Relaxed structures: TaC

In TaC, a fraction x of the C atoms was replaced by N. Every composition used one cell of 8 atoms with 4 of these sites, and the atoms and the lattice relaxed.

TaC (Amm2), relaxed in PBEsol (VASP):
{"group": "Amm2", "cell": {"a": 2.862, "b": 3.025, "c": 5.239}, "sites": [["C", "2b", 0.5, 0, 0.3334], ["Ta", "2a", 0, 0, 0]]}

Ta2CN (Imm2), relaxed in PBEsol (VASP):
{"group": "Imm2", "cell": {"a": 2.977, "b": 5.716, "c": 5.152}, "sites": [["C", "2a", 0, 0, 0.3374], ["N", "2b", 0, 0.5, 0.3293], ["Ta", "4d", 0, 0.2509, 0]]}
